Crystal record: SrAl2Sb2 (R-3m)

The starting structure is a calculated one from the Alexandria database (agm002367043).

How was it computed?
r2SCAN: meta-GGA DFT (VASP), gave the structure
HSE06: hybrid DFT (VASP), at the r2SCAN geometry
PBEsol: plane-wave DFT (VASP), relaxed for itself

Computing times, on virtual CPUs of a shared Intel Xeon server
Method | k-points | One run
r2SCAN (VASP) | 10×10×10 | not given
r2SCAN (GPAW) | 10×10×10 | 31 min on 8 CPUs
PBEsol (VASP) | 10×10×10 | not given
OFR2 (VASP) | 10×10×10 | not given
SCAN (VASP) | 10×10×10 | not given
HSE06 (VASP) | 10×10×10 | not given
One run is the wall time to compute the 5-atom cell from scratch, at fixed geometry with those k-points, plus any analysis of its bands, orbitals and charges, which differs between methods. HSE06 (VASP) takes its exact exchange from every second k-point along each axis.

Spin-orbit coupling is left out of the properties listed below, though the crystal holds Sb. The thermal expansion is from quasi-harmonic theory to first order, for the perfect crystal. Against 85 measured crystals, PBEsol's mean coefficient was typically 8% off in insulators and 12% in metals, mostly too low, and one time in ten a quarter off or more. The phonons were computed in supercells, with k-meshes of their own and a smearing of 0.3 eV.

Where are the atoms?
The crystal is trigonal (R-3m). Its primitive cell in fractional coordinates:
a, b, c = 4.38, 4.38, 9.434 Å; α, β, γ = 90°, 103.42°, 120°
Al 0.9065 0.4533 0.3598
Al 0.0935 0.5467 0.6402
Sr 0 0 0
Sb 0.504 0.252 0.7559
Sb 0.496 0.748 0.2441

What is known of its stability?
At 0 K, PBEsol finds no imaginary vibration at the zone centre.

What does the calculation predict?
Property | r2SCAN | HSE06 | PBEsol
Band gap (eV) | 0.16 | 0.37 | 0.00
Formation energy (eV/atom) | −0.568 | n/a | −0.420
Volume per atom (Å³) | 30.20 | n/a | 29.57
Mean linear thermal expansion coefficient at 300 K (10⁻⁶/K) | n/a | n/a | 9.37